Relaxed structures: HfFe5

In HfFe5 at 5 GPa, every Hf atom was replaced by Ti, Mn or Zr. Each began in the structure of HfFe5, and the atoms and the lattice relaxed at 5 GPa within its symmetry.

HfFe5 (F-43m), at 5 GPa, spin-polarized, relaxed in optB88-vdW (VASP):
{"group": "F-43m", "cell": {"a": 6.702}, "sites": [["Fe", "4d", 0.25, 0.25, 0.75], ["Fe", "16e", 0.1242, 0.1242, 0.3758], ["Hf", "4a", 0, 0, 0]]}

HfFe5 (F-43m), at 5 GPa, spin-polarized, relaxed in OFR2 (VASP):
{"group": "F-43m", "cell": {"a": 6.669}, "sites": [["Fe", "4c", 0.25, 0.25, 0.25], ["Fe", "16e", 0.1243, 0.1243, 0.6243], ["Hf", "4a", 0, 0, 0]]}

HfFe5 (F-43m), at 5 GPa, spin-polarized, relaxed in HISS (our DFT code):
{"group": "F-43m", "cell": {"a": 6.866}, "sites": [["Fe", "4c", 0.25, 0.25, 0.25], ["Fe", "16e", 0.1245, 0.1245, 0.6245], ["Hf", "4a", 0, 0, 0]]}

TiFe5 (F-43m), at 5 GPa, spin-polarized, relaxed in r2SCAN (our DFT code) (doubtful):
{"group": "F-43m", "cell": {"a": 6.678}, "sites": [["Fe", "4c", 0.25, 0.25, 0.25], ["Fe", "16e", 0.1247, 0.1247, 0.6247], ["Ti", "4a", 0, 0, 0]]}

TiFe5 (F-43m), at 5 GPa, spin-polarized, relaxed in PBEsol (our DFT code):
{"group": "F-43m", "cell": {"a": 6.515}, "sites": [["Fe", "4c", 0.25, 0.25, 0.25], ["Fe", "16e", 0.1245, 0.1245, 0.6245], ["Ti", "4a", 0, 0, 0]]}

TiFe5 (F-43m), at 5 GPa, spin-polarized, relaxed in optB88-vdW (VASP):
{"group": "F-43m", "cell": {"a": 6.577}, "sites": [["Fe", "4d", 0.25, 0.25, 0.75], ["Fe", "16e", 0.1245, 0.1245, 0.3755], ["Ti", "4a", 0, 0, 0]]}

TiFe5 (F-43m), at 5 GPa, spin-polarized, relaxed in r2SCAN+rVV10 (our DFT code) (doubtful):
{"group": "F-43m", "cell": {"a": 6.657}, "sites": [["Fe", "4c", 0.25, 0.25, 0.25], ["Fe", "16e", 0.1247, 0.1247, 0.6247], ["Ti", "4a", 0, 0, 0]]}

TiFe5 (F-43m), at 5 GPa, spin-polarized, relaxed in OFR2 (VASP):
{"group": "F-43m", "cell": {"a": 6.55}, "sites": [["Fe", "4c", 0.25, 0.25, 0.25], ["Fe", "16e", 0.1246, 0.1246, 0.6246], ["Ti", "4a", 0, 0, 0]]}

MnFe5 (F-43m), at 5 GPa, spin-polarized, relaxed in r2SCAN (our DFT code):
{"group": "F-43m", "cell": {"a": 6.587}, "sites": [["Fe", "4c", 0.25, 0.25, 0.25], ["Fe", "16e", 0.1252, 0.1252, 0.6252], ["Mn", "4a", 0, 0, 0]]}

MnFe5 (F-43m), at 5 GPa, spin-polarized, relaxed in PBEsol (our DFT code):
{"group": "F-43m", "cell": {"a": 6.477}, "sites": [["Fe", "4c", 0.25, 0.25, 0.25], ["Fe", "16e", 0.125, 0.125, 0.625], ["Mn", "4a", 0, 0, 0]]}

MnFe5 (F-43m), at 5 GPa, spin-polarized, relaxed in optB88-vdW (VASP):
{"group": "F-43m", "cell": {"a": 6.549}, "sites": [["Fe", "4d", 0.25, 0.25, 0.75], ["Fe", "16e", 0.125, 0.125, 0.375], ["Mn", "4a", 0, 0, 0]]}

MnFe5 (F-43m), at 5 GPa, spin-polarized, relaxed in r2SCAN+rVV10 (our DFT code):
{"group": "F-43m", "cell": {"a": 6.568}, "sites": [["Fe", "4c", 0.25, 0.25, 0.25], ["Fe", "16e", 0.1252, 0.1252, 0.6252], ["Mn", "4a", 0, 0, 0]]}

MnFe5 (F-43m), at 5 GPa, spin-polarized, relaxed in OFR2 (VASP):
{"group": "F-43m", "cell": {"a": 6.51}, "sites": [["Fe", "4d", 0.25, 0.25, 0.75], ["Fe", "16e", 0.125, 0.125, 0.375], ["Mn", "4a", 0, 0, 0]]}

MnFe5 (F-43m), at 5 GPa, spin-polarized, relaxed in HISS (our DFT code):
{"group": "F-43m", "cell": {"a": 6.848}, "sites": [["Fe", "4d", 0.25, 0.25, 0.75], ["Fe", "16e", 0.1251, 0.1251, 0.3749], ["Mn", "4a", 0, 0, 0]]}

MnFe5 (F-43m), at 5 GPa, spin-polarized, relaxed in HSE06 (our DFT code):
{"group": "F-43m", "cell": {"a": 6.789}, "sites": [["Fe", "4c", 0.25, 0.25, 0.25], ["Fe", "16e", 0.125, 0.125, 0.625], ["Mn", "4a", 0, 0, 0]]}

ZrFe5 (F-43m), at 5 GPa, spin-polarized, relaxed in r2SCAN (our DFT code):
{"group": "F-43m", "cell": {"a": 6.811}, "sites": [["Fe", "4c", 0.25, 0.25, 0.25], ["Fe", "16e", 0.1245, 0.1245, 0.6244], ["Zr", "4a", 0, 0, 0]]}

ZrFe5 (F-43m), at 5 GPa, spin-polarized, relaxed in PBEsol (our DFT code):
{"group": "F-43m", "cell": {"a": 6.663}, "sites": [["Fe", "4d", 0.25, 0.25, 0.75], ["Fe", "16e", 0.1241, 0.1241, 0.3759], ["Zr", "4a", 0, 0, 0]]}

ZrFe5 (F-43m), at 5 GPa, spin-polarized, relaxed in optB88-vdW (VASP):
{"group": "F-43m", "cell": {"a": 6.732}, "sites": [["Fe", "4c", 0.25, 0.25, 0.25], ["Fe", "16e", 0.1241, 0.1241, 0.6241], ["Zr", "4a", 0, 0, 0]]}

ZrFe5 (F-43m), at 5 GPa, spin-polarized, relaxed in r2SCAN+rVV10 (our DFT code):
{"group": "F-43m", "cell": {"a": 6.789}, "sites": [["Fe", "4c", 0.25, 0.25, 0.25], ["Fe", "16e", 0.1244, 0.1244, 0.6244], ["Zr", "4a", 0, 0, 0]]}

ZrFe5 (F-43m), at 5 GPa, spin-polarized, relaxed in OFR2 (VASP):
{"group": "F-43m", "cell": {"a": 6.703}, "sites": [["Fe", "4d", 0.25, 0.25, 0.75], ["Fe", "16e", 0.1243, 0.1243, 0.3757], ["Zr", "4a", 0, 0, 0]]}

ZrFe5 (F-43m), at 5 GPa, spin-polarized, relaxed in HISS (our DFT code):
{"group": "F-43m", "cell": {"a": 6.9}, "sites": [["Fe", "4c", 0.25, 0.25, 0.25], ["Fe", "16e", 0.1244, 0.1244, 0.6243], ["Zr", "4a", 0, 0, 0]]}

ZrFe5 (F-43m), at 5 GPa, spin-polarized, relaxed in HSE06 (our DFT code):
{"group": "F-43m", "cell": {"a": 6.89}, "sites": [["Fe", "4c", 0.25, 0.25, 0.25], ["Fe", "16e", 0.1244, 0.1244, 0.6244], ["Zr", "4a", 0, 0, 0]]}
